As2S7 (P-1)

This crystal was built from P2S7 (P-1) by replacing P by As.

Structure relaxed by r2SCAN+D3(BJ) in the program VASP. Also run on that structure: the hybrid HSE06+D3(BJ) (VASP).

Computing times, on virtual CPUs of a shared Intel Xeon server
Method | k-points | One run
r2SCAN+D3(BJ) (VASP) | 4×4×2 | not given
r2SCAN+D3(BJ) (GPAW) | 4×4×2 | 33 min on 8 CPUs
PBE0 (VASP) | 2×2×1 | not given
HSE06+D3(BJ) (VASP) | 2×2×1 | not given
One run is the wall time to compute the 18-atom cell from scratch, at fixed geometry with those k-points, plus any analysis of its bands, orbitals and charges, which differs between methods.

The formation energy's elemental references include the S8 molecule.

The crystal is triclinic (P-1). Its primitive cell in fractional coordinates:
a, b, c = 6.134, 6.57, 10.992 Å; α, β, γ = 84.02°, 92.48°, 84.66°
As 0.0574 0.1831 0.0686
As 0.9426 0.8169 0.9314
As 0.3671 0.211 0.5068
As 0.6329 0.789 0.4932
S 0.173 0.8436 0.0932
S 0.827 0.1564 0.9068
S 0.1538 0.7692 0.7705
S 0.8462 0.2308 0.2295
S 0.2395 0.2507 0.6935
S 0.7605 0.7493 0.3065
S 0.294 0.3845 0.0469
S 0.706 0.6155 0.9531
S 0.2715 0.4588 0.3801
S 0.7285 0.5412 0.6199
S 0.2725 0.9027 0.4601
S 0.7275 0.0973 0.5399
S 0.3678 0.9826 0.7905
S 0.6322 0.0174 0.2095

Property | Method and value
Band gap (eV) | r2SCAN+D3(BJ) gives 1.37, HSE06+D3(BJ) gives 2.01
Formation energy (eV/atom) | r2SCAN+D3(BJ) gives −0.035
Volume per atom (Å³) | r2SCAN+D3(BJ) gives 24.34

In r2SCAN+D3(BJ) the gap is indirect; the valence edge is mainly S p; the conduction edge is mainly S p and As s. The machine-learned potential PET-OMAD-S+D3(BJ) disagrees on the volume per atom, giving 20.32 Å³. PBE0 typically makes a semiconductor's gap 0.5 eV too wide. The hybrid PBE0 in the program VASP disagrees on the band gap, giving 2.71 eV.

At 0 K, the machine-learned potential PET-OMAD-S+D3(BJ) finds no imaginary vibration in a supercell of 72 atoms.